Relaxed structures: V3Fe

In V3Fe, one Fe atom in 8 was replaced by Co, Ni or Zn. All runs used one cell of 32 atoms, in which the atoms and the lattice relaxed.

Co substituting for Fe in V3Fe (Pm-3n), 1 in 8, relaxed in r2SCAN:
{"group": "Im-3", "cell": {"a": 9.23}, "sites": [["Co", "2a", 0, 0, 0], ["Fe", "6b", 0, 0, 0.5], ["Fe", "8c", 0.25, 0.25, 0.25], ["V", "24g", 0, 0.25, 0.3746], ["V", "24g", 0, 0.2509, 0.1249]]}

Co substituting for Fe in V3Fe (Pm-3n), 1 in 8, relaxed in PBEsol:
{"group": "Im-3", "cell": {"a": 9.179}, "sites": [["Co", "2a", 0, 0, 0], ["Fe", "6b", 0, 0, 0.5], ["Fe", "8c", 0.25, 0.25, 0.25], ["V", "24g", 0, 0.25, 0.3747], ["V", "24g", 0, 0.2508, 0.1249]]}

Co substituting for Fe in V3Fe (Pm-3n), 1 in 8, relaxed in HSE06:
{"group": "Im-3", "cell": {"a": 9.163}, "sites": [["Co", "2a", 0, 0, 0], ["Fe", "6b", 0, 0, 0.5], ["Fe", "8c", 0.25, 0.25, 0.25], ["V", "24g", 0, 0.25, 0.3745], ["V", "24g", 0, 0.2512, 0.1247]]}

Ni substituting for Fe in V3Fe (Pm-3n), 1 in 8, relaxed in r2SCAN:
{"group": "Im-3", "cell": {"a": 9.236}, "sites": [["Fe", "6b", 0, 0, 0.5], ["Fe", "8c", 0.25, 0.25, 0.25], ["Ni", "2a", 0, 0, 0], ["V", "24g", 0, 0.2501, 0.3743], ["V", "24g", 0, 0.2526, 0.1249]]}

Ni substituting for Fe in V3Fe (Pm-3n), 1 in 8, relaxed in PBEsol:
{"group": "Im-3", "cell": {"a": 9.185}, "sites": [["Fe", "6b", 0, 0, 0.5], ["Fe", "8c", 0.25, 0.25, 0.25], ["Ni", "2a", 0, 0, 0], ["V", "24g", 0, 0.25, 0.3744], ["V", "24g", 0, 0.2525, 0.1251]]}

Ni substituting for Fe in V3Fe (Pm-3n), 1 in 8, relaxed in HSE06:
{"group": "Im-3", "cell": {"a": 9.172}, "sites": [["Fe", "6b", 0, 0, 0.5], ["Fe", "8c", 0.25, 0.25, 0.25], ["Ni", "2a", 0, 0, 0], ["V", "24g", 0, 0.2504, 0.3739], ["V", "24g", 0, 0.2535, 0.1245]]}

Zn substituting for Fe in V3Fe (Pm-3n), 1 in 8, relaxed in r2SCAN:
{"group": "Im-3", "cell": {"a": 9.261}, "sites": [["Fe", "6b", 0, 0, 0.5], ["Fe", "8c", 0.25, 0.25, 0.25], ["V", "24g", 0, 0.2502, 0.3744], ["V", "24g", 0, 0.2562, 0.126], ["Zn", "2a", 0, 0, 0]]}

Zn substituting for Fe in V3Fe (Pm-3n), 1 in 8, relaxed in PBEsol:
{"group": "Im-3", "cell": {"a": 9.209}, "sites": [["Fe", "6b", 0, 0, 0.5], ["Fe", "8c", 0.25, 0.25, 0.25], ["V", "24g", 0, 0.2502, 0.3744], ["V", "24g", 0, 0.256, 0.1262], ["Zn", "2a", 0, 0, 0]]}

Zn substituting for Fe in V3Fe (Pm-3n), 1 in 8, relaxed in HSE06:
{"group": "Im-3", "cell": {"a": 9.202}, "sites": [["Fe", "6b", 0, 0, 0.5], ["Fe", "8c", 0.25, 0.25, 0.25], ["V", "24g", 0, 0.2507, 0.374], ["V", "24g", 0, 0.2575, 0.1253], ["Zn", "2a", 0, 0, 0]]}
